Computed properties of Ca2LaYCu2Se6 (Pm)

Ca2LaYCu2Se6 was modelled from CaScCuSe3 (P21/m) by making a 1 + 1 superlattice of Sc and La (010) planes (on the ordered crystal's own axes), then replacing Sc by Y.

How was it computed?
Structure relaxed by HSE06 in the program VASP. Relaxed separately: r2SCAN (VASP), the machine-learned potential SevenNet-l3i5 and PBEsol (GPAW).

Computing times, on virtual CPUs of a shared Intel Xeon server
Method | k-points | One run
HSE06 (VASP) | 4×2×2 | not given
PBEsol (GPAW) | 7×3×3 | 9.1 min on 2 CPUs
r2SCAN (VASP) | 7×3×3 | not given
SevenNet-l3i5 | n/a | under 1 s on 1 CPU
One run is the wall time to compute the 12-atom cell from scratch, at fixed geometry with those k-points, plus any analysis of its bands, orbitals and charges, which differs between methods. Semilocal runs correct the energies, forces and stresses of HSE06 (VASP) for a coarse k-mesh, and a single run's time leaves them out.

The HSE06 k-mesh is coarse, which can put its gap about 0.05 eV off.

Where are the atoms?
Monoclinic, Pm (No. 6), with a = 8.442 Å, b = 4.051 Å, c = 8.981 Å, β = 101.3°
Ca 1b (0.822, 1/2, 0.761), 1a (0.179, 0, 0.235)
La 1b (0.333, 1/2, 0.825)
Y 1a (0.675, 0, 0.177)
Cu 1b (0.913, 1/2, 0.418), 1a (0.075, 0, 0.578)
Se 1b (0.903, 1/2, 0.140), 1a (0.087, 0, 0.859), 1b (0.431, 1/2, 0.170), 1a (0.593, 0, 0.845), 1b (0.217, 1/2, 0.496), 1a (0.772, 0, 0.495)

What does the calculation predict?
Property | HSE06 | r2SCAN | SevenNet-l3i5 | PBEsol
Band gap (eV) | 1.43 | 0.78 | n/a | 0.48
Formation energy (eV/atom) | −1.726 | −1.741 | −1.517 | −1.514
Volume per atom (Å³) | 25.10 | 25.07 | 25.36 | 24.12
Bulk modulus (GPa) | n/a | n/a | 47 | n/a
Harmonic-mean electron mass (m_e) | n/a | 0.531 | n/a | 0.482

In HSE06 the valence edge is mainly Se p and Cu d.

What is known of its stability?
At 0 K, SevenNet-l3i5 finds no imaginary vibration in a supercell of 24 atoms.